Relaxed structures: CaCuO2

In CaCuO2, one Cu atom in 8 was replaced by In or Bi. All runs used one cell of 32 atoms, in which the atoms and the lattice relaxed.

In substituting for Cu in CaCuO2 (P4/mmm), 1 in 8, relaxed in r2SCAN:
{"group": "I4/mmm", "cell": {"a": 7.796, "c": 12.606}, "sites": [["Ca", "16m", 0.2405, 0.2405, 0.373], ["Cu", "2b", 0, 0, 0.5], ["Cu", "4c", 0, 0.5, 0], ["Cu", "4d", 0, 0.5, 0.25], ["Cu", "4e", 0, 0, 0.2428], ["In", "2a", 0, 0, 0], ["O", "8i", 0, 0.2614, 0], ["O", "8j", 0, 0.2464, 0.5], ["O", "16n", 0, 0.2499, 0.2475]]}

In substituting for Cu in CaCuO2 (P4/mmm), 1 in 8, relaxed in PBEsol:
{"group": "I4/mmm", "cell": {"a": 7.765, "c": 12.547}, "sites": [["Ca", "16m", 0.2403, 0.2403, 0.373], ["Cu", "2b", 0, 0, 0.5], ["Cu", "4c", 0, 0.5, 0], ["Cu", "4d", 0, 0.5, 0.25], ["Cu", "4e", 0, 0, 0.2424], ["In", "2a", 0, 0, 0], ["O", "8i", 0, 0.2622, 0], ["O", "8j", 0, 0.2465, 0.5], ["O", "16n", 0, 0.2499, 0.2477]]}

Bi substituting for Cu in CaCuO2 (P4/mmm), 1 in 8, relaxed in r2SCAN:
{"group": "I4", "cell": {"a": 7.807, "c": 12.785}, "sites": [["Bi", "2a", 0, 0, 0.9577], ["Ca", "8c", 0.2313, 0.7686, 0.3722], ["Ca", "8c", 0.2457, 0.7543, 0.6281], ["Cu", "2a", 0, 0, 0.2465], ["Cu", "2a", 0, 0, 0.504], ["Cu", "2a", 0, 0, 0.7448], ["Cu", "4b", 0, 0.5, 0.0043], ["Cu", "4b", 0, 0.5, 0.2509], ["O", "8c", 0, 0.7513, 0.2526], ["O", "8c", 0, 0.7466, 0.7528], ["O", "8c", 0.0003, 0.2466, 0.4995], ["O", "8c", 0.0004, 0.2593, 0.0157]]}

Bi substituting for Cu in CaCuO2 (P4/mmm), 1 in 8, relaxed in PBEsol:
{"group": "I4", "cell": {"a": 7.774, "c": 12.711}, "sites": [["Bi", "2a", 0, 0, 0.956], ["Ca", "8c", 0.2304, 0.7692, 0.3723], ["Ca", "8c", 0.2458, 0.246, 0.6279], ["Cu", "2a", 0, 0, 0.2462], ["Cu", "2a", 0, 0, 0.5049], ["Cu", "2a", 0, 0, 0.7433], ["Cu", "4b", 0, 0.5, 0.0044], ["Cu", "4b", 0, 0.5, 0.2505], ["O", "8c", 0.0002, 0.2531, 0.7535], ["O", "8c", 0.0002, 0.2488, 0.2525], ["O", "8c", 0.0004, 0.2469, 0.4996], ["O", "8c", 0.0005, 0.26, 0.016]]}
